Crystal record: NaCu3O2 (R-3m)

This crystal was modelled from AgCu3O2 (R-3m; itself made from Cu2O by substitution) by replacing Ag by K, then replacing K by Na.

PBEsol: plane-wave DFT (GPAW), gave the structure
MACE-MPA-0: machine-learned potential, relaxed for itself

Computing times, on virtual CPUs of a shared server
Method | k-points | One run
PBEsol (GPAW) | 8×8×8 | 2.4 min on 2 CPUs
TPSS (VASP) | 8×8×8 | not given
MACE-MPA-0 | n/a | under 1 s on 1 CPU
One run is the wall time to compute the 6-atom cell from scratch, at fixed geometry with those k-points, plus any analysis of its bands, orbitals and charges, which differs between methods.

The crystal is trigonal (R-3m). Its primitive cell in extended XYZ format, in Å:
6
Lattice="3.0013 1.7328 2.7708 -3.0013 1.7328 2.7708 0 -3.4656 2.7708" pbc="T T T"
O 0 0 1.965
O 0 0 6.348
Cu 0 -1.733 1.385
Cu 1.501 0.866 1.385
Cu -1.501 0.866 1.385
Na 0 0 4.156

Band gap (eV): PBEsol gives 1.28
Formation energy (eV/atom): PBEsol gives −0.594, MACE-MPA-0 gives −0.729
Volume per atom (Å³): PBEsol gives 14.41, MACE-MPA-0 gives 14.78
Bulk modulus (GPa): MACE-MPA-0 gives 71
Harmonic-mean electron mass (m_e): PBEsol gives 3.249
Harmonic-mean hole mass (m_e): PBEsol gives 0.78

In PBEsol the gap is direct; the valence edge is mainly Cu d. Local-orbital WC in the program SIESTA disagrees on the harmonic-mean electron mass, giving 2.383 m_e.

At 0 K, MACE-MPA-0 finds it unstable, with imaginary vibration in a supercell of 48 atoms (down to 57i cm⁻¹).